Relaxed structures: Ag2In5Sn

Films of Ag2In5Sn with (010) faces were cut to different thicknesses. Each has the bulk's composition, and bare surfaces. Indices refer to the conventional cell of the ordered crystal (Cm). The in-plane lattice was held at the bulk's, and all atoms relaxed.

The (010) surface of Ag2In5Sn (Cm), 4.8 Å film, relaxed in PBEsol:
24
Lattice="20.6435 0.0164 0 -0.0427 5.5687 0 0 0 16.2128" pbc="T T F"
In 20.522 2.819 6.391
In 12.879 4.147 6.404
In 7.57 0.968 6.518
In 10.114 2.599 6.467
In 5.372 2.927 6.506
Sn 2.625 4.173 6.592
Ag 17.991 1.596 6.721
Ag 15.528 3.151 6.732
In 20.559 0.088 8.106
In 15.651 0.467 8.106
In 2.759 1.425 8.106
Sn 12.851 1.456 8.106
Ag 7.737 3.899 8.106
In 17.929 4.156 8.106
In 10.26 5.329 8.106
Ag 5.228 5.467 8.106
Ag 17.991 1.596 9.492
Ag 15.528 3.151 9.481
Sn 2.625 4.173 9.621
In 7.57 0.968 9.695
In 10.114 2.599 9.746
In 5.372 2.927 9.706
In 20.522 2.819 9.822
In 12.879 4.147 9.808

The (010) surface of Ag2In5Sn (Cm), 6.4 Å film, relaxed in PBEsol:
32
Lattice="20.6435 0.0164 0 -0.0427 5.5687 0 0 0 17.8192" pbc="T T F"
In 20.475 1.944 5.666
Sn 2.38 5.071 5.924
In 10.53 2.452 6.773
In 5.157 3.608 6.757
In 18.156 3.468 6.956
In 12.599 4.956 7.02
Ag 4.644 0.84 7.175
In 7.496 1.271 7.421
In 2.311 2.355 7.448
Ag 7.864 4.018 7.388
Ag 18.213 0.664 7.572
In 0.037 5.005 7.777
In 15.483 5.041 7.963
Ag 16.136 2.234 8.503
Sn 13.244 2.207 8.649
In 10.038 5.116 8.673
In 20.381 2.34 9.146
Sn 2.901 4.983 9.17
Ag 5.793 5.01 9.316
In 5.182 2.248 9.856
In 10.38 2.229 10.042
Ag 7.87 3.44 10.247
Ag 18.207 1.242 10.431
In 17.797 4.064 10.398
In 12.611 5.148 10.371
Ag 14.944 3.632 10.644
In 2.299 2.163 10.799
In 7.856 0.675 10.863
In 0.187 5.228 11.046
In 15.5 0.831 11.062
Sn 12.723 2.295 11.896
In 10.132 4.72 12.153
